Relaxed structures: LiSnS2

One point defect at a time was put into LiSnS2: Li vacancy; Li interstitial. The perfect cell has 28 atoms. Its lattice was held, and the atoms relaxed.

LiSnS2 (R-3m), relaxed in SG4 (VASP):
{"group": "R-3m", "cell": {"a": 3.738, "c": 18.513}, "sites": [["Li", "3a", 0, 0, 0], ["S", "6c", 0, 0, 0.2535], ["Sn", "3b", 0, 0, 0.5]]}

A neutral Li vacancy in LiSnS2 (R-3m), 28-atom cell, relaxed in r2SCAN (our DFT code):
{"group": "R-3", "cell": {"a": 10.017, "c": 18.799}, "sites": [["Li", "18f", 0.0515, 0.8079, 0.6674], ["S", "6c", 0, 0, 0.2487], ["S", "18f", 0.0478, 0.8044, 0.9151], ["S", "18f", 0.0482, 0.7997, 0.4143], ["Sn", "3b", 0, 0, 0.5], ["Sn", "18f", 0.0464, 0.808, 0.1663]]}

A neutral Li vacancy in LiSnS2 (R-3m), 28-atom cell, relaxed in PBEsol (VASP):
{"group": "R-3", "cell": {"a": 9.936, "c": 18.534}, "sites": [["Li", "18f", 0.0506, 0.8094, 0.6669], ["S", "6c", 0, 0, 0.2506], ["S", "18f", 0.048, 0.8054, 0.917], ["S", "18f", 0.0485, 0.8022, 0.413], ["Sn", "3b", 0, 0, 0.5], ["Sn", "18f", 0.0458, 0.8076, 0.1663]]}

A neutral Li vacancy in LiSnS2 (R-3m), 28-atom cell, relaxed in SG4 (VASP):
{"group": "R-3", "cell": {"a": 9.89, "c": 18.513}, "sites": [["Li", "18f", 0.0505, 0.2409, 0.6668], ["S", "6c", 0, 0, 0.2507], ["S", "18f", 0.0478, 0.242, 0.9171], ["S", "18f", 0.0487, 0.2461, 0.413], ["Sn", "3b", 0, 0, 0.5], ["Sn", "18f", 0.0458, 0.2383, 0.1664]]}

A neutral Li interstitial in LiSnS2 (R-3m), 28-atom cell, relaxed in r2SCAN (our DFT code):
{"group": "R3", "cell": {"a": 10.017, "c": 18.799}, "sites": [["Li", "3a", 0, 0, 0.0856], ["Li", "3a", 0, 0, 0.7117], ["Li", "9b", 0.044, 0.7894, 0.3787], ["Li", "9b", 0.1101, 0.3669, 0.7081], ["S", "3a", 0, 0, 0.4506], ["S", "3a", 0, 0, 0.9545], ["S", "9b", 0.005, 0.7772, 0.1195], ["S", "9b", 0.0545, 0.8081, 0.6217], ["S", "9b", 0.1512, 0.4088, 0.9721], ["S", "9b", 0.1668, 0.448, 0.4631], ["Sn", "3a", 0, 0, 0.2352], ["Sn", "9b", 0.0554, 0.812, 0.8785], ["Sn", "9b", 0.1471, 0.4273, 0.2018]]}

A neutral Li interstitial in LiSnS2 (R-3m), 28-atom cell, relaxed in PBEsol (VASP):
{"group": "R3", "cell": {"a": 9.936, "c": 18.534}, "sites": [["Li", "3a", 0, 0, 0.423], ["Li", "3a", 0, 0, 0.8002], ["Li", "9b", 0.0477, 0.8027, 0.092], ["Li", "9b", 0.1232, 0.3879, 0.4223], ["S", "3a", 0, 0, 0.1654], ["S", "3a", 0, 0, 0.6741], ["S", "9b", 0.0353, 0.7937, 0.8337], ["S", "9b", 0.0452, 0.8059, 0.3422], ["S", "9b", 0.1405, 0.4175, 0.6836], ["S", "9b", 0.1539, 0.4402, 0.1727], ["Sn", "3a", 0, 0, 0.9446], ["Sn", "9b", 0.0514, 0.8085, 0.5919], ["Sn", "9b", 0.1435, 0.4297, 0.9198]]}

A neutral Li interstitial in LiSnS2 (R-3m), 28-atom cell, relaxed in SG4 (VASP):
{"group": "R3", "cell": {"a": 9.89, "c": 18.513}, "sites": [["Li", "3a", 0, 0, 0.2914], ["Li", "3a", 0, 0, 0.9139], ["Li", "9b", 0.0572, 0.4576, 0.6253], ["Li", "9b", 0.1376, 0.7154, 0.2891], ["S", "3a", 0, 0, 0.0396], ["S", "3a", 0, 0, 0.5483], ["S", "9b", 0.047, 0.2277, 0.2085], ["S", "9b", 0.0544, 0.2481, 0.6976], ["S", "9b", 0.1285, 0.7049, 0.5474], ["S", "9b", 0.1399, 0.7115, 0.0384], ["Sn", "3a", 0, 0, 0.7705], ["Sn", "9b", 0.047, 0.2371, 0.4607], ["Sn", "9b", 0.1415, 0.7177, 0.7891]]}
